Relaxed structures: Sc3Au2Cu

In Sc3Au2Cu, every Au atom was replaced by Ni, Pd or Ag. Each began in the structure of Sc3Au2Cu, and the atoms and the lattice relaxed within its symmetry.

Sc3Au2Cu (P-3m1), relaxed in PBEsol (our DFT code):
{"group": "P-3m1", "cell": {"a": 4.68, "c": 11.519}, "sites": [["Au", "1a", 0, 0, 0], ["Au", "1b", 0, 0, 0.5], ["Au", "2d", "1/3", "2/3", 0.3227], ["Cu", "2d", "1/3", "2/3", 0.8301], ["Sc", "2c", 0, 0, 0.2457], ["Sc", "2d", "1/3", "2/3", 0.0807], ["Sc", "2d", "1/3", "2/3", 0.586]]}

Sc3Au2Cu (P-3m1), relaxed in r2SCAN+rVV10 (our DFT code):
{"group": "P-3m1", "cell": {"a": 4.699, "c": 11.571}, "sites": [["Au", "1a", 0, 0, 0], ["Au", "1b", 0, 0, 0.5], ["Au", "2d", "1/3", "2/3", 0.3215], ["Cu", "2d", "1/3", "2/3", 0.8292], ["Sc", "2c", 0, 0, 0.2458], ["Sc", "2d", "1/3", "2/3", 0.0803], ["Sc", "2d", "1/3", "2/3", 0.5858]]}

Sc3Au2Cu (P-3m1), relaxed in HSE06 (our DFT code):
{"group": "P-3m1", "cell": {"a": 4.741, "c": 11.639}, "sites": [["Au", "1a", 0, 0, 0], ["Au", "1b", 0, 0, 0.5], ["Au", "2d", "1/3", "2/3", 0.3243], ["Cu", "2d", "1/3", "2/3", 0.8318], ["Sc", "2c", 0, 0, 0.2463], ["Sc", "2d", "1/3", "2/3", 0.0812], ["Sc", "2d", "1/3", "2/3", 0.5856]]}

Sc3Au2Cu (P-3m1), relaxed in HISS (our DFT code):
{"group": "P-3m1", "cell": {"a": 4.739, "c": 11.636}, "sites": [["Au", "1a", 0, 0, 0], ["Au", "1b", 0, 0, 0.5], ["Au", "2d", "1/3", "2/3", 0.3251], ["Cu", "2d", "1/3", "2/3", 0.8328], ["Sc", "2c", 0, 0, 0.2464], ["Sc", "2d", "1/3", "2/3", 0.0814], ["Sc", "2d", "1/3", "2/3", 0.5856]]}

Sc3Au2Cu (P-3m1), relaxed in BLYP (SIESTA):
{"group": "P-3m1", "cell": {"a": 4.789, "c": 11.815}, "sites": [["Au", "1a", 0, 0, 0], ["Au", "1b", 0, 0, 0.5], ["Au", "2d", "1/3", "2/3", 0.3208], ["Cu", "2d", "1/3", "2/3", 0.8307], ["Sc", "2c", 0, 0, 0.2452], ["Sc", "2d", "1/3", "2/3", 0.0804], ["Sc", "2d", "1/3", "2/3", 0.5867]]}

Sc3Ni2Cu (P-3m1), relaxed in PBEsol (our DFT code):
{"group": "P-3m1", "cell": {"a": 4.454, "c": 10.925}, "sites": [["Cu", "2d", "1/3", "2/3", 0.8332], ["Ni", "1a", 0, 0, 0], ["Ni", "1b", 0, 0, 0.5], ["Ni", "2d", "1/3", "2/3", 0.3343], ["Sc", "2c", 0, 0, 0.2544], ["Sc", "2d", "1/3", "2/3", 0.0839], ["Sc", "2d", "1/3", "2/3", 0.5801]]}

Sc3Ni2Cu (P-3m1), relaxed in r2SCAN+rVV10 (our DFT code):
{"group": "P-3m1", "cell": {"a": 4.475, "c": 10.973}, "sites": [["Cu", "2d", "1/3", "2/3", 0.8337], ["Ni", "1a", 0, 0, 0], ["Ni", "1b", 0, 0, 0.5], ["Ni", "2d", "1/3", "2/3", 0.3353], ["Sc", "2c", 0, 0, 0.2543], ["Sc", "2d", "1/3", "2/3", 0.0841], ["Sc", "2d", "1/3", "2/3", 0.5804]]}

Sc3Ni2Cu (P-3m1), relaxed in HSE06 (our DFT code):
{"group": "P-3m1", "cell": {"a": 4.507, "c": 11.071}, "sites": [["Cu", "2d", "1/3", "2/3", 0.8344], ["Ni", "1a", 0, 0, 0], ["Ni", "1b", 0, 0, 0.5], ["Ni", "2d", "1/3", "2/3", 0.3365], ["Sc", "2c", 0, 0, 0.2554], ["Sc", "2d", "1/3", "2/3", 0.0841], ["Sc", "2d", "1/3", "2/3", 0.5797]]}

Sc3Ni2Cu (P-3m1), relaxed in HISS (our DFT code):
{"group": "P-3m1", "cell": {"a": 4.501, "c": 11.073}, "sites": [["Cu", "2d", "1/3", "2/3", 0.8345], ["Ni", "1a", 0, 0, 0], ["Ni", "1b", 0, 0, 0.5], ["Ni", "2d", "1/3", "2/3", 0.3371], ["Sc", "2c", 0, 0, 0.2557], ["Sc", "2d", "1/3", "2/3", 0.0841], ["Sc", "2d", "1/3", "2/3", 0.5796]]}

Sc3Pd2Cu (P-3m1), relaxed in PBEsol (our DFT code):
{"group": "P-3m1", "cell": {"a": 4.594, "c": 11.273}, "sites": [["Cu", "2d", "1/3", "2/3", 0.8358], ["Pd", "1a", 0, 0, 0], ["Pd", "1b", 0, 0, 0.5], ["Pd", "2d", "1/3", "2/3", 0.3337], ["Sc", "2c", 0, 0, 0.2481], ["Sc", "2d", "1/3", "2/3", 0.0833], ["Sc", "2d", "1/3", "2/3", 0.5853]]}

Sc3Pd2Cu (P-3m1), relaxed in r2SCAN+rVV10 (our DFT code):
{"group": "P-3m1", "cell": {"a": 4.615, "c": 11.323}, "sites": [["Cu", "2d", "1/3", "2/3", 0.8354], ["Pd", "1a", 0, 0, 0], ["Pd", "1b", 0, 0, 0.5], ["Pd", "2d", "1/3", "2/3", 0.3333], ["Sc", "2c", 0, 0, 0.248], ["Sc", "2d", "1/3", "2/3", 0.0832], ["Sc", "2d", "1/3", "2/3", 0.5853]]}

Sc3Pd2Cu (P-3m1), relaxed in HSE06 (our DFT code):
{"group": "P-3m1", "cell": {"a": 4.649, "c": 11.424}, "sites": [["Cu", "2d", "1/3", "2/3", 0.8363], ["Pd", "1a", 0, 0, 0], ["Pd", "1b", 0, 0, 0.5], ["Pd", "2d", "1/3", "2/3", 0.3342], ["Sc", "2c", 0, 0, 0.2489], ["Sc", "2d", "1/3", "2/3", 0.0833], ["Sc", "2d", "1/3", "2/3", 0.5845]]}

Sc3Pd2Cu (P-3m1), relaxed in HISS (our DFT code):
{"group": "P-3m1", "cell": {"a": 4.647, "c": 11.445}, "sites": [["Cu", "2d", "1/3", "2/3", 0.8367], ["Pd", "1a", 0, 0, 0], ["Pd", "1b", 0, 0, 0.5], ["Pd", "2d", "1/3", "2/3", 0.3349], ["Sc", "2c", 0, 0, 0.2489], ["Sc", "2d", "1/3", "2/3", 0.0833], ["Sc", "2d", "1/3", "2/3", 0.5846]]}

Sc3Ag2Cu (P-3m1), relaxed in PBEsol (our DFT code):
{"group": "P-3m1", "cell": {"a": 4.71, "c": 11.538}, "sites": [["Ag", "1a", 0, 0, 0], ["Ag", "1b", 0, 0, 0.5], ["Ag", "2d", "1/3", "2/3", 0.3343], ["Cu", "2d", "1/3", "2/3", 0.8367], ["Sc", "2c", 0, 0, 0.2438], ["Sc", "2d", "1/3", "2/3", 0.0834], ["Sc", "2d", "1/3", "2/3", 0.5905]]}

Sc3Ag2Cu (P-3m1), relaxed in r2SCAN+rVV10 (our DFT code):
{"group": "P-3m1", "cell": {"a": 4.734, "c": 11.597}, "sites": [["Ag", "1a", 0, 0, 0], ["Ag", "1b", 0, 0, 0.5], ["Ag", "2d", "1/3", "2/3", 0.3339], ["Cu", "2d", "1/3", "2/3", 0.8362], ["Sc", "2c", 0, 0, 0.2435], ["Sc", "2d", "1/3", "2/3", 0.0832], ["Sc", "2d", "1/3", "2/3", 0.5906]]}

Sc3Ag2Cu (P-3m1), relaxed in HSE06 (our DFT code):
{"group": "P-3m1", "cell": {"a": 4.784, "c": 11.708}, "sites": [["Ag", "1a", 0, 0, 0], ["Ag", "1b", 0, 0, 0.5], ["Ag", "2d", "1/3", "2/3", 0.3341], ["Cu", "2d", "1/3", "2/3", 0.8366], ["Sc", "2c", 0, 0, 0.2442], ["Sc", "2d", "1/3", "2/3", 0.0833], ["Sc", "2d", "1/3", "2/3", 0.5899]]}

Sc3Ag2Cu (P-3m1), relaxed in HISS (our DFT code):
{"group": "P-3m1", "cell": {"a": 4.785, "c": 11.723}, "sites": [["Ag", "1a", 0, 0, 0], ["Ag", "1b", 0, 0, 0.5], ["Ag", "2d", "1/3", "2/3", 0.3346], ["Cu", "2d", "1/3", "2/3", 0.8371], ["Sc", "2c", 0, 0, 0.2442], ["Sc", "2d", "1/3", "2/3", 0.0833], ["Sc", "2d", "1/3", "2/3", 0.59]]}

Sc3Ag2Cu (P-3m1), relaxed in BLYP (SIESTA):
{"group": "P-3m1", "cell": {"a": 4.825, "c": 11.839}, "sites": [["Ag", "1a", 0, 0, 0], ["Ag", "1b", 0, 0, 0.5], ["Ag", "2d", "1/3", "2/3", 0.3319], ["Cu", "2d", "1/3", "2/3", 0.835], ["Sc", "2c", 0, 0, 0.2431], ["Sc", "2d", "1/3", "2/3", 0.0827], ["Sc", "2d", "1/3", "2/3", 0.5907]]}

Sc3Pd2Cu (P-3m1), held on the lattice of Sc3Au2Cu, relaxed in r2SCAN (our DFT code):
{"group": "P-3m1", "cell": {"a": 4.717, "c": 11.624}, "sites": [["Cu", "2d", "1/3", "2/3", 0.835], ["Pd", "1a", 0, 0, 0], ["Pd", "1b", 0, 0, 0.5], ["Pd", "2d", "1/3", "2/3", 0.3325], ["Sc", "2c", 0, 0, 0.2488], ["Sc", "2d", "1/3", "2/3", 0.0831], ["Sc", "2d", "1/3", "2/3", 0.5844]]}

Sc3Pd2Cu (P-3m1), held on the lattice of Sc3Au2Cu, relaxed in PBEsol (our DFT code):
{"group": "P-3m1", "cell": {"a": 4.68, "c": 11.519}, "sites": [["Cu", "2d", "1/3", "2/3", 0.8355], ["Pd", "1a", 0, 0, 0], ["Pd", "1b", 0, 0, 0.5], ["Pd", "2d", "1/3", "2/3", 0.3335], ["Sc", "2c", 0, 0, 0.2489], ["Sc", "2d", "1/3", "2/3", 0.0832], ["Sc", "2d", "1/3", "2/3", 0.5844]]}

Sc3Pd2Cu (P-3m1), held on the lattice of Sc3Au2Cu, relaxed in r2SCAN+rVV10 (our DFT code):
{"group": "P-3m1", "cell": {"a": 4.699, "c": 11.57}, "sites": [["Cu", "2d", "1/3", "2/3", 0.8351], ["Pd", "1a", 0, 0, 0], ["Pd", "1b", 0, 0, 0.5], ["Pd", "2d", "1/3", "2/3", 0.3329], ["Sc", "2c", 0, 0, 0.2488], ["Sc", "2d", "1/3", "2/3", 0.0831], ["Sc", "2d", "1/3", "2/3", 0.5845]]}

Sc3Pd2Cu (P-3m1), held on the lattice of Sc3Au2Cu, relaxed in HSE06 (our DFT code):
{"group": "P-3m1", "cell": {"a": 4.741, "c": 11.638}, "sites": [["Cu", "2d", "1/3", "2/3", 0.8359], ["Pd", "1a", 0, 0, 0], ["Pd", "1b", 0, 0, 0.5], ["Pd", "2d", "1/3", "2/3", 0.334], ["Sc", "2c", 0, 0, 0.25], ["Sc", "2d", "1/3", "2/3", 0.0832], ["Sc", "2d", "1/3", "2/3", 0.5834]]}

Sc3Pd2Cu (P-3m1), held on the lattice of Sc3Au2Cu, relaxed in HISS (our DFT code):
{"group": "P-3m1", "cell": {"a": 4.739, "c": 11.635}, "sites": [["Cu", "2d", "1/3", "2/3", 0.8364], ["Pd", "1a", 0, 0, 0], ["Pd", "1b", 0, 0, 0.5], ["Pd", "2d", "1/3", "2/3", 0.3348], ["Sc", "2c", 0, 0, 0.2498], ["Sc", "2d", "1/3", "2/3", 0.0832], ["Sc", "2d", "1/3", "2/3", 0.5836]]}
